Monoclinic In3Bi6SbAs2 from first principles

This crystal was built from SnBi2Sb (R-3m) by replacing 66.7% of the Sb by As in an ordered pattern, then replacing Sn by In.

VASP relaxed the cell in r2SCAN, with PBE PAW potentials (As, In_d, Sb, Bi_d), a 500 eV cutoff, Gaussian smearing of 0.1 eV. A copy was also relaxed with PBEsol (GPAW), the machine-learned potential PET-MAD-S 1.6 and vdW-DF2 (VASP).

Computing times, on virtual CPUs of a shared Intel Xeon server
Method | k-points | One run
r2SCAN (VASP) | 5×5×5 | not given
r2SCAN (GPAW) | 5×5×5 | 9.6 min on 8 CPUs
PBEsol (GPAW) | 5×5×5 | 2.7 min on 8 CPUs
vdW-DF2 (VASP) | 5×5×5 | not given
LAK (VASP) | 5×5×5 | not given
HSE06 (VASP) | 6×6×6 | not given
PET-MAD-S 1.6 | n/a | under 1 s on 1 CPU
One run is the wall time to compute the 12-atom cell from scratch, at fixed geometry with those k-points, plus any analysis of its bands, orbitals and charges, which differs between methods. HSE06 (VASP) takes its exact exchange from every second k-point along each axis.

vdW-DF2 is the second nonlocal van der Waals functional, made for molecules. The density of states is a broadened average over interpolated bands, and can be 20% or more from the value at the Fermi level itself.

data_In3Bi6SbAs2
_symmetry_space_group_name_H-M 'C2/m'
_symmetry_Int_Tables_number 12
_cell_length_a 7.429
_cell_length_b 12.958
_cell_length_c 7.817
_cell_angle_alpha 90
_cell_angle_beta 108.73
_cell_angle_gamma 90
loop_
_atom_site_label
_atom_site_fract_x
_atom_site_fract_y
_atom_site_fract_z
In1 0 0.3423 0
In2 0 0 0
As1 0 0.1699 0.5
Sb1 0 0.5 0.5
Bi1 0.2467 0.1735 0.2587
Bi2 0.2313 0 0.7351

At 0 K, PET-MAD-S 1.6 finds it unstable, with imaginary vibration at the zone centre (down to 35i cm⁻¹). In r2SCAN it is unstable against its elements.

Property | r2SCAN | PBEsol | PET-MAD-S 1.6 | vdW-DF2
Formation energy (eV/atom) | 0.089 | 0.070 | 0.095 | 0.112
Volume per atom (Å³) | 29.69 | 28.77 | 29.81 | 34.69
Bulk modulus (GPa) | n/a | n/a | 48 | n/a
Density of states within 0.4 eV of E_F (states/eV per atom) | 0.52 | 0.53 | n/a | 0.71

It has no band gap in r2SCAN. It has none in HSE06 either.